Computed properties of FeAlGe (I4mm)

This crystal was built from FeAlGe (P4/nmm; itself a constructed crystal) by relaxing it anew from a structure of space group I4mm.

Method
Our DFT code relaxed the cell in r2SCAN, with our DFT code's soft PAW datasets, plane waves to 500 eV, Gaussian smearing of 0.1 eV. A copy was also relaxed with the hybrid HSE06 (our DFT code) and PBEsol (our DFT code).

Computing times, on virtual CPUs of a shared AMD EPYC server
Method | k-points | One run
r2SCAN (our DFT code) | 13×13×13 | 80 s on 1 CPU
r2SCAN (VASP) | 13×13×13 | not given
PBEsol (our DFT code) | 13×13×13 | 46 s on 1 CPU
r2SCAN+SOC (VASP) | 13×13×13 | not given
TPSS (VASP) | 13×13×13 | not given
HSE06 (our DFT code) | 12×12×12 | 2.6 min on 8 CPUs
RPA@PBEsol (VASP) | n/a | not given
PBEsol+DMFT (w2dynamics) | 12×12×12 | not given
One run is the wall time to compute the 3-atom cell from scratch, at fixed geometry with those k-points, plus any analysis of its bands, orbitals and charges, which differs between methods. The RPA's time for a cell covers about twenty starts of its program, on the primitive cell and several k-meshes, which count as one run. DMFT's k-points and times are for primitive cells, which can have fewer atoms, and one run covers its bands and all the iterations of its loop.

r2SCAN tends to overstate a metal's moments. HSE06 tends to make a metal's bands too wide and its moments too large, so a GGA is often nearer to measurement. The density of states is a broadened average over interpolated bands, and can be 20% or more from the value at the Fermi level itself. Bulk FeAlGe (I4mm) was computed with parallel spins. At its relaxed geometry under PBEsol, the lower of two antiparallel starts ends within 15 meV per magnetic atom, so the true order is left open.

Properties
Property | Method and value
Formation energy (eV/atom) | r2SCAN gives −0.037, HSE06 gives 0.086, PBEsol gives −0.231
Spin moment per atom (μB) | r2SCAN gives 0.33, HSE06 gives 0.33, PBEsol gives 0.33
Volume per atom (Å³) | r2SCAN gives 12.98, HSE06 gives 13.02, PBEsol gives 12.86
Bulk modulus (GPa) | r2SCAN gives 152, HSE06 gives 140, PBEsol gives 153
Density of states at E_F (states/eV per atom) | r2SCAN gives 0.19, HSE06 gives 0.14, PBEsol gives 0.28

It has no band gap in r2SCAN. It has none in HSE06 either. Dynamical mean-field theory (PBEsol+DMFT in w2dynamics; U = 6.6 eV and J = 0.82 eV on Fe d) describes the paramagnet at 600 K. Such results depend on U and J. The paramagnet is a metal whose quasiparticles are damped, so its mass enhancement is rough. It has a mass enhancement of 2.5 and unscreened d moments of up to 0.7 μB.

Stability
At 0 K, PBEsol finds no imaginary vibration at the zone centre. In r2SCAN another structure, of space group P4/nmm, lies 32 meV/atom lower. The RPA's numerical error is about 5 meV per atom in a crystal with a clear gap and 15 in one without (40 in a magnetic metal), or at times three times that, so it doesn't resolve smaller differences. Its formation energies count from magnetic elements whose own energies can be 0.1 to 0.2 eV per atom off. In RPA@PBEsol (VASP), at the r2SCAN geometry and so with some strain energy, this crystal's formation energy from the elements is −0.129 eV/atom, and another structure, of space group P4/nmm, lies 71 meV/atom lower.

Structure
The crystal is tetragonal (I4mm). Its primitive cell in POSCAR format:
FeAlGe
1.0
-3.1544 0 0
0 3.1544 0
1.5772 -1.5772 -3.9146
Al Fe Ge
1 1 1
Direct
0.6651 0.6651 0.3303
0.9998 0.9998 0.9996
0.3462 0.3462 0.6925